Relaxed structures: Ca3La3Sn2

In Ca3La3Sn2, every La atom was replaced by Y or Ce. Each began in the structure of Ca3La3Sn2, and the atoms and the lattice relaxed within its symmetry.

Ca3Y3Sn2 (Pmmm), held on the lattice of Ca3La3Sn2, relaxed in PBEsol (VASP):
{"group": "Pmmm", "cell": {"a": 4.904, "b": 4.962, "c": 10.06}, "sites": [["Ca", "1b", 0.5, 0, 0], ["Ca", "1d", 0.5, 0, 0.5], ["Ca", "1e", 0, 0.5, 0], ["Sn", "2q", 0, 0, 0.2576], ["Y", "1g", 0, 0.5, 0.5], ["Y", "2t", 0.5, 0.5, 0.2557]]}
